Relaxed structures: InGaNSb

Biaxial strain was applied to InGaNSb in the (0001) plane. Positive strain is tensile. Indices refer to the conventional cell of the ordered crystal (P3m1). The atoms and the rest of the lattice relaxed, so that the only stress is the imposed one.

InGaNSb (P3m1), -1% biaxial strain in the (0001) plane, relaxed in PBEsol (VASP):
{"group": "P3m1", "cell": {"a": 3.832, "c": 6.657}, "sites": [["Ga", "1b", "1/3", "2/3", 0.0715], ["In", "1c", "2/3", "1/3", 0.442], ["N", "1b", "1/3", "2/3", 0.3614], ["Sb", "1c", "2/3", "1/3", 0.8751]]}

InGaNSb (P3m1), -0.5% biaxial strain in the (0001) plane, relaxed in PBEsol (VASP):
{"group": "P3m1", "cell": {"a": 3.851, "c": 6.63}, "sites": [["Ga", "1b", "1/3", "2/3", 0.0706], ["In", "1c", "2/3", "1/3", 0.4417], ["N", "1b", "1/3", "2/3", 0.3618], ["Sb", "1c", "2/3", "1/3", 0.8759]]}

InGaNSb (P3m1), +0.5% biaxial strain in the (0001) plane, relaxed in PBEsol (VASP):
{"group": "P3m1", "cell": {"a": 3.89, "c": 6.581}, "sites": [["Ga", "1b", "1/3", "2/3", 0.0689], ["In", "1c", "2/3", "1/3", 0.441], ["N", "1b", "1/3", "2/3", 0.3626], ["Sb", "1c", "2/3", "1/3", 0.8775]]}

InGaNSb (P3m1), +1% biaxial strain in the (0001) plane, relaxed in PBEsol (VASP):
{"group": "P3m1", "cell": {"a": 3.909, "c": 6.558}, "sites": [["Ga", "1b", "1/3", "2/3", 0.0682], ["In", "1c", "2/3", "1/3", 0.4407], ["N", "1b", "1/3", "2/3", 0.3629], ["Sb", "1c", "2/3", "1/3", 0.8782]]}

InGaNSb (P3m1), +1% biaxial strain in the (0001) plane, other dimensions held, relaxed in PBEsol (VASP):
{"group": "P3m1", "cell": {"a": 3.909, "c": 6.604}, "sites": [["Ga", "1b", "1/3", "2/3", 0.0689], ["In", "1c", "2/3", "1/3", 0.4409], ["N", "1b", "1/3", "2/3", 0.362], ["Sb", "1c", "2/3", "1/3", 0.8782]]}
